Relaxed structures: Cs2PbCl6

Biaxial strain was applied to Cs2PbCl6 in the (001) plane. Positive strain is tensile. The atoms and the rest of the lattice relaxed, so that the only stress is the imposed one.

Cs2PbCl6 (Fm-3m), relaxed in PBEsol (Quantum ESPRESSO):
{"group": "Fm-3m", "cell": {"a": 10.419}, "sites": [["Cl", "24e", 0, 0, 0.2437], ["Cs", "8c", 0.25, 0.25, 0.25], ["Pb", "4a", 0, 0, 0]]}

Cs2PbCl6 (Fm-3m), -2.4% biaxial strain in the (001) plane, relaxed in PBEsol (Quantum ESPRESSO):
{"group": "I4/mmm", "cell": {"a": 7.191, "c": 10.652}, "sites": [["Cl", "4e", 0, 0, 0.2394], ["Cl", "8h", 0.2488, 0.2488, 0], ["Cs", "4d", 0, 0.5, 0.25], ["Pb", "2a", 0, 0, 0]]}

Cs2PbCl6 (Fm-3m), -1.2% biaxial strain in the (001) plane, relaxed in PBEsol (Quantum ESPRESSO):
{"group": "I4/mmm", "cell": {"a": 7.279, "c": 10.533}, "sites": [["Cl", "4e", 0, 0, 0.2416], ["Cl", "8h", 0.2462, 0.2462, 0], ["Cs", "4d", 0, 0.5, 0.25], ["Pb", "2a", 0, 0, 0]]}

Cs2PbCl6 (Fm-3m), +1.2% biaxial strain in the (001) plane, relaxed in PBEsol (Quantum ESPRESSO):
{"group": "I4/mmm", "cell": {"a": 7.456, "c": 10.298}, "sites": [["Cl", "4e", 0, 0, 0.246], ["Cl", "8h", 0.2412, 0.2412, 0], ["Cs", "4d", 0, 0.5, 0.25], ["Pb", "2a", 0, 0, 0]]}

Cs2PbCl6 (Fm-3m), +2.4% biaxial strain in the (001) plane, relaxed in PBEsol (Quantum ESPRESSO):
{"group": "I4/mmm", "cell": {"a": 7.544, "c": 10.17}, "sites": [["Cl", "4e", 0, 0, 0.2486], ["Cl", "8h", 0.2387, 0.2387, 0], ["Cs", "4d", 0, 0.5, 0.25], ["Pb", "2a", 0, 0, 0]]}

Cs2PbCl6 (Fm-3m), +2.4% biaxial strain in the (001) plane, other dimensions held, relaxed in PBEsol (Quantum ESPRESSO):
{"group": "I4/mmm", "cell": {"a": 7.544, "c": 10.419}, "sites": [["Cl", "4e", 0, 0, 0.2434], ["Cl", "8h", 0.2386, 0.2386, 0], ["Cs", "4d", 0, 0.5, 0.25], ["Pb", "2a", 0, 0, 0]]}
